Relaxed structures: Y3IrPtAgIn3

One point defect at a time was put into Y3IrPtAgIn3: Ag-on-In antisite; In interstitial. The perfect cell has 27 atoms. Its lattice was held, and the atoms relaxed.

Y3IrPtAgIn3 (P3), relaxed in r2SCAN:
{"group": "P3", "cell": {"a": 7.725, "c": 3.814}, "sites": [["Ag", "1b", "1/3", "2/3", 0], ["In", "3d", 0.0652, 0.3986, 0.5], ["Ir", "1a", 0, 0, 0.4999], ["Pt", "1c", "2/3", "1/3", 0.4998], ["Y", "3d", 0.3233, 0.25, 0.0001]]}

A neutral Ag-on-In antisite in Y3IrPtAgIn3 (P3), 27-atom cell, relaxed in r2SCAN:
27
Lattice="-3.8627 6.6904 3.8141 -3.8627 -6.6904 3.8141 7.7255 0 3.8141" pbc="T T T"
In -1.026 -2.691 1.936
Ir 0.006 -0.01 1.918
In 2.833 0.421 1.918
In -1.801 2.205 1.901
Y -3.171 -4.518 3.829
Y 1.505 -1.678 3.837
Y -2.202 -0.516 3.837
Y 5.53 -0.516 3.809
Y 0.689 2.18 3.807
Y -2.335 5.012 3.81
Ag -0.009 -4.457 3.868
In 2.076 -4.474 5.721
Ag -1.049 -2.645 5.735
Pt -3.933 -2.206 5.712
Pt 3.868 -2.238 5.73
Ir 0.029 0.092 5.713
In 2.862 0.432 5.707
In -4.889 0.471 5.724
In -1.834 2.236 5.726
In 2.835 4.008 5.682
Pt -0.003 4.444 5.724
Ag 0.007 -4.461 7.594
Y 1.517 -1.67 7.61
Y -2.203 -0.514 7.61
Y 0.69 2.166 7.619
Ag 3.856 2.241 7.607
Ir 0.017 -0.005 9.533

A neutral Ag-on-In antisite in Y3IrPtAgIn3 (P3), 27-atom cell, relaxed in PBEsol:
27
Lattice="-3.8306 6.6349 3.7701 -3.8306 -6.6349 3.7701 7.6613 0 3.7701" pbc="T T T"
In -1.018 -2.667 1.91
Ir 0.005 -0.011 1.895
In 2.808 0.417 1.895
In -1.789 2.189 1.877
Y -3.134 -4.47 3.791
Ag -0.006 -4.422 3.821
Y 1.488 -1.672 3.796
Y -2.189 -0.51 3.795
Y 5.476 -0.506 3.767
Y 0.692 2.172 3.756
Y -2.314 4.963 3.765
Pt -3.891 -2.192 5.645
Ir 0.026 0.08 5.645
In 2.837 0.431 5.64
In 2.81 3.976 5.622
In 2.061 -4.435 5.657
Ag -1.041 -2.621 5.665
Pt 3.837 -2.22 5.662
In -4.851 0.463 5.66
In -1.813 2.219 5.661
Pt -0.002 4.408 5.66
Ag 0.004 -4.421 7.504
Y 1.498 -1.663 7.52
Y -2.189 -0.511 7.518
Y 0.69 2.15 7.532
Ag 3.824 2.22 7.524
Ir 0.014 -0.005 9.426

A neutral In interstitial in Y3IrPtAgIn3 (P3), 27-atom cell, relaxed in r2SCAN:
28
Lattice="-3.8627 6.6904 3.8141 -3.8627 -6.6904 3.8141 7.7255 0 3.8141" pbc="T T T"
Ir 0.01 -0.021 1.654
Y 0.834 1.919 3.48
Y -2.611 5.012 3.477
Y -3.098 -4.623 3.63
Y 1.312 -1.681 3.6
Y -2.172 -0.374 3.63
Y 5.615 -0.296 3.602
Pt 0.002 4.456 3.996
Pt -3.863 -2.229 5.136
In -0.964 -6.416 5.413
In -1.683 2.372 5.408
In 2.649 4.048 5.413
In 2.024 -4.455 5.504
In -1.096 -2.69 5.507
In 3.862 -2.232 5.515
Ir 0.012 0.017 5.468
In -4.851 0.397 5.501
In 2.853 0.469 5.505
In 5.951 2.294 5.509
In -4.882 3.983 5.5
Pt -0.002 4.462 6.525
Y -2.08 -0.24 7.293
Ag -0.01 -4.471 7.394
Y 1.407 -1.696 7.444
Y 0.795 1.977 7.414
Ag -3.846 2.226 7.382
Ag 3.858 2.248 7.382
Ir -0.023 0.002 9.282

A neutral In interstitial in Y3IrPtAgIn3 (P3), 27-atom cell, relaxed in PBEsol:
28
Lattice="-3.8306 6.6349 3.7701 -3.8306 -6.6349 3.7701 7.6613 0 3.7701" pbc="T T T"
Ir 0.009 -0.022 1.642
Y 0.838 1.896 3.45
Y -2.61 4.96 3.452
Y -3.059 -4.605 3.585
Y 1.304 -1.674 3.567
Y -2.145 -0.346 3.585
Y 5.559 -0.292 3.567
Pt -0.001 4.425 3.881
Pt -3.83 -2.212 5.002
In -0.951 -6.37 5.354
In 2.016 -4.411 5.445
In -1.103 -2.659 5.445
Ir 0.015 0.019 5.412
In -4.807 0.373 5.448
In 2.834 0.461 5.445
In 5.909 2.285 5.447
In -1.669 2.361 5.355
In -4.85 3.951 5.446
In 2.621 4.007 5.355
In 3.83 -2.211 5.483
Pt 0.001 4.423 6.42
Y -2.059 -0.222 7.221
Ag -0.011 -4.434 7.304
Y 0.799 1.966 7.338
Ag -3.816 2.208 7.305
Ag 3.827 2.225 7.308
Y 1.372 -1.684 7.355
Ir -0.024 0.003 9.183
